Relaxed structures: BaTiO3

The amount of S in BaTiO3 was varied, by putting it in place of one O atom (next to 1 Ti) in cells of 40, 20 and 10 atoms. In each cell the atoms and the lattice relaxed.

BaTiO3 (P4mm), relaxed in AM05 (Quantum ESPRESSO):
{"group": "P4mm", "cell": {"a": 3.966, "c": 4.102}, "sites": [["Ba", "1a", 0, 0, 0.9919], ["O", "1b", 0.5, 0.5, 0.0294], ["O", "2c", 0, 0.5, 0.5139], ["Ti", "1b", 0.5, 0.5, 0.4739]]}

S substituting for O (next to 1 Ti) in BaTiO3 (P4mm), 4.17% S, relaxed in HSE06 (VASP):
{"group": "I4mm", "cell": {"a": 11.173, "c": 8.615}, "sites": [["Ba", "8d", 0, 0.2527, 0.4944], ["Ba", "8d", 0, 0.2589, 0.9867], ["O", "2a", 0, 0, 0.5061], ["O", "4b", 0, 0.5, 0.0235], ["O", "8c", 0.1257, 0.1257, 0.7405], ["O", "8c", 0.1258, 0.1258, 0.2756], ["O", "8c", 0.2436, 0.2436, 0.0244], ["O", "16e", 0.1242, 0.3753, 0.2575], ["S", "2a", 0, 0, 0.0071], ["Ti", "2a", 0, 0, 0.2771], ["Ti", "2a", 0, 0, 0.7257], ["Ti", "4b", 0, 0.5, 0.2309], ["Ti", "8c", 0.2486, 0.2486, 0.2303]]}

S substituting for O (next to 1 Ti) in BaTiO3 (P4mm), 4.17% S, relaxed in PBEsol (GPAW):
{"group": "I4mm", "cell": {"a": 11.208, "c": 8.472}, "sites": [["Ba", "8d", 0, 0.2529, 0.4963], ["Ba", "8d", 0, 0.2588, 0.9908], ["O", "2a", 0, 0, 0.505], ["O", "4b", 0, 0.5, 0.0187], ["O", "8c", 0.1258, 0.1258, 0.7412], ["O", "8c", 0.1261, 0.1261, 0.2733], ["O", "8c", 0.2443, 0.2443, 0.0192], ["O", "16e", 0.1242, 0.3753, 0.2569], ["S", "2a", 0, 0, 0.006], ["Ti", "2a", 0, 0, 0.2767], ["Ti", "2a", 0, 0, 0.7283], ["Ti", "4b", 0, 0.5, 0.2339], ["Ti", "8c", 0.2489, 0.2489, 0.2331]]}

S substituting for O (next to 1 Ti) in BaTiO3 (P4mm), 4.17% S, relaxed in r2SCAN (VASP):
{"group": "I4mm", "cell": {"a": 11.246, "c": 8.545}, "sites": [["Ba", "8d", 0, 0.2529, 0.4959], ["Ba", "8d", 0, 0.259, 0.9904], ["O", "2a", 0, 0, 0.505], ["O", "4b", 0, 0.5, 0.0202], ["O", "8c", 0.1258, 0.1258, 0.7404], ["O", "8c", 0.1261, 0.1261, 0.2737], ["O", "8c", 0.2441, 0.2441, 0.0208], ["O", "16e", 0.1242, 0.3753, 0.2568], ["S", "2a", 0, 0, 0.006], ["Ti", "2a", 0, 0, 0.277], ["Ti", "2a", 0, 0, 0.7276], ["Ti", "4b", 0, 0.5, 0.2333], ["Ti", "8c", 0.2489, 0.2489, 0.2324]]}

S substituting for O (next to 1 Ti) in BaTiO3 (P4mm), 8.33% S, relaxed in HSE06 (VASP):
{"group": "I4mm", "cell": {"a": 7.941, "c": 8.727}, "sites": [["Ba", "8c", 0.2437, 0.2437, 0.7557], ["O", "2a", 0, 0, 0.7458], ["O", "4b", 0, 0.5, 0.2236], ["O", "8d", 0, 0.249, 0.5084], ["O", "8d", 0, 0.2513, 0.9798], ["S", "2a", 0, 0, 0.2442], ["Ti", "2a", 0, 0, 0.5224], ["Ti", "2a", 0, 0, 0.9772], ["Ti", "4b", 0, 0.5, 0.0206]]}

S substituting for O (next to 1 Ti) in BaTiO3 (P4mm), 8.33% S, relaxed in PBEsol (GPAW):
{"group": "I4mm", "cell": {"a": 7.958, "c": 8.634}, "sites": [["Ba", "8c", 0.2438, 0.2438, 0.7542], ["O", "2a", 0, 0, 0.7466], ["O", "4b", 0, 0.5, 0.2278], ["O", "8d", 0, 0.2494, 0.5078], ["O", "8d", 0, 0.2517, 0.9808], ["S", "2a", 0, 0, 0.245], ["Ti", "2a", 0, 0, 0.5208], ["Ti", "2a", 0, 0, 0.977], ["Ti", "4b", 0, 0.5, 0.0186]]}

S substituting for O (next to 1 Ti) in BaTiO3 (P4mm), 8.33% S, relaxed in r2SCAN (VASP):
{"group": "I4mm", "cell": {"a": 7.987, "c": 8.701}, "sites": [["Ba", "8c", 0.2437, 0.2437, 0.7545], ["O", "2a", 0, 0, 0.7465], ["O", "4b", 0, 0.5, 0.2264], ["O", "8d", 0, 0.2493, 0.5083], ["O", "8d", 0, 0.2516, 0.9806], ["S", "2a", 0, 0, 0.2448], ["Ti", "2a", 0, 0, 0.5212], ["Ti", "2a", 0, 0, 0.977], ["Ti", "4b", 0, 0.5, 0.0192]]}

S substituting for O (next to 1 Ti) in BaTiO3 (P4mm), 16.7% S, relaxed in HSE06 (VASP):
{"group": "I4/mmm", "cell": {"a": 5.687, "c": 8.731}, "sites": [["Ba", "4c", 0, 0.5, 0], ["O", "2a", 0, 0, 0], ["O", "8f", 0.25, 0.25, 0.25], ["S", "2b", 0, 0, 0.5], ["Ti", "4e", 0, 0, 0.2306]]}

S substituting for O (next to 1 Ti) in BaTiO3 (P4mm), 16.7% S, relaxed in PBEsol (GPAW):
{"group": "I4/mmm", "cell": {"a": 5.695, "c": 8.703}, "sites": [["Ba", "4c", 0, 0.5, 0], ["O", "2a", 0, 0, 0], ["O", "8f", 0.25, 0.25, 0.25], ["S", "2b", 0, 0, 0.5], ["Ti", "4e", 0, 0, 0.2306]]}

S substituting for O (next to 1 Ti) in BaTiO3 (P4mm), 16.7% S, relaxed in r2SCAN (VASP):
{"group": "I4/mmm", "cell": {"a": 5.72, "c": 8.756}, "sites": [["Ba", "4c", 0, 0.5, 0], ["O", "2a", 0, 0, 0], ["O", "8f", 0.25, 0.25, 0.25], ["S", "2b", 0, 0, 0.5], ["Ti", "4e", 0, 0, 0.2306]]}

S substituting for O (next to 1 Ti) in BaTiO3 (P4mm), 16.7% S, relaxed in AM05 (Quantum ESPRESSO):
{"group": "I4/mmm", "cell": {"a": 5.698, "c": 8.72}, "sites": [["Ba", "4c", 0, 0.5, 0], ["O", "2a", 0, 0, 0], ["O", "8f", 0.25, 0.25, 0.25], ["S", "2b", 0, 0, 0.5], ["Ti", "4e", 0, 0, 0.2305]]}
